Relaxed structures: LaFeMnSi2

In LaFeMnSi2, every Mn atom was replaced by Ni or Ir. Each began in the structure of LaFeMnSi2, and the atoms and the lattice relaxed within its symmetry.

LaFeMnSi2 (I-4m2), spin-polarized, relaxed in r2SCAN (our DFT code) (doubtful):
{"group": "I-4m2", "cell": {"a": 4.149, "c": 10.174}, "sites": [["Fe", "2d", 0, 0.5, 0.75], ["La", "2a", 0, 0, 0], ["Mn", "2c", 0, 0.5, 0.25], ["Si", "4e", 0, 0, 0.3723]]}

LaFeNiSi2 (I-4m2), relaxed in PBEsol (our DFT code):
{"group": "I-4m2", "cell": {"a": 3.95, "c": 10.097}, "sites": [["Fe", "2d", 0, 0.5, 0.75], ["La", "2a", 0, 0, 0], ["Ni", "2c", 0, 0.5, 0.25], ["Si", "4e", 0, 0, 0.3646]]}

LaFeNiSi2 (I-4m2), relaxed in TM (VASP):
{"group": "I-4m2", "cell": {"a": 3.958, "c": 10.063}, "sites": [["Fe", "2d", 0, 0.5, 0.75], ["La", "2a", 0, 0, 0], ["Ni", "2c", 0, 0.5, 0.25], ["Si", "4e", 0, 0, 0.3665]]}

LaFeNiSi2 (I-4m2), relaxed in HSE06 (our DFT code):
{"group": "I-4m2", "cell": {"a": 3.963, "c": 10.178}, "sites": [["Fe", "2d", 0, 0.5, 0.75], ["La", "2a", 0, 0, 0], ["Ni", "2c", 0, 0.5, 0.25], ["Si", "4e", 0, 0, 0.3623]]}

LaFeIrSi2 (I-4m2), relaxed in TM (VASP):
{"group": "I-4m2", "cell": {"a": 4.075, "c": 9.988}, "sites": [["Fe", "2d", 0, 0.5, 0.75], ["Ir", "2c", 0, 0.5, 0.25], ["La", "2a", 0, 0, 0], ["Si", "4e", 0, 0, 0.3673]]}

LaFeIrSi2 (I-4m2), relaxed in HSE06 (our DFT code):
{"group": "I-4m2", "cell": {"a": 4.102, "c": 10.023}, "sites": [["Fe", "2d", 0, 0.5, 0.75], ["Ir", "2c", 0, 0.5, 0.25], ["La", "2a", 0, 0, 0], ["Si", "4e", 0, 0, 0.3615]]}
